Monoclinic Ti2WCoSi4 from first principles

This crystal was built from Ti2WNiSi4 (Pm; itself made from TiSi by substitution) by replacing Ni by Co.

Method
Structure relaxed by PBEsol in the program VASP. Relaxed separately: the machine-learned potential MACE-MPA-0.

Computing times, on virtual CPUs of a shared server
Method | k-points | One run
PBEsol (VASP) | 8×10×6 | 2.7 min on 2 CPUs
r2SCAN (VASP) | 8×10×6 | 6.6 min on 6 CPUs
MACE-MPA-0 | n/a | under 1 s on 1 CPU
One run is the wall time to compute the 8-atom cell from scratch, at fixed geometry with those k-points, plus any analysis of its bands, orbitals and charges, which differs between methods.

The density of states is a broadened average over interpolated bands, and can be 20% or more from the value at the Fermi level itself. The properties listed below are for a state with no moment on Co.

Structure
data_Ti2WCoSi4
_symmetry_space_group_name_H-M 'Pm'
_symmetry_Int_Tables_number 6
_cell_length_a 4.774
_cell_length_b 3.792
_cell_length_c 6.114
_cell_angle_alpha 90
_cell_angle_beta 101.36
_cell_angle_gamma 90
loop_
_atom_site_label
_atom_site_fract_x
_atom_site_fract_y
_atom_site_fract_z
Si1 0.93 0.5 0.5711
Si2 0.2192 0 0.5159
Si3 0.2676 0 0.9535
Si4 0.5851 0.5 0.0222
Ti1 0.6598 0 0.317
Ti2 0.7614 0 0.814
Co1 0.4625 0.5 0.6049
W1 0.1145 0.5 0.2014

Properties
Method | Formation energy (eV/atom) | Volume per atom (Å³) | Bulk modulus (GPa) | Density of states at E_F (states/eV per atom)
PBEsol | −0.470 | 13.56 | n/a | 0.53
MACE-MPA-0 | −0.436 | 13.68 | 166 | n/a

It has no band gap in PBEsol, and the states at the Fermi level are mainly Ti d and Co d.

Stability
At 0 K, MACE-MPA-0 finds it unstable, with imaginary vibration in a supercell of 64 atoms (down to 69i cm⁻¹).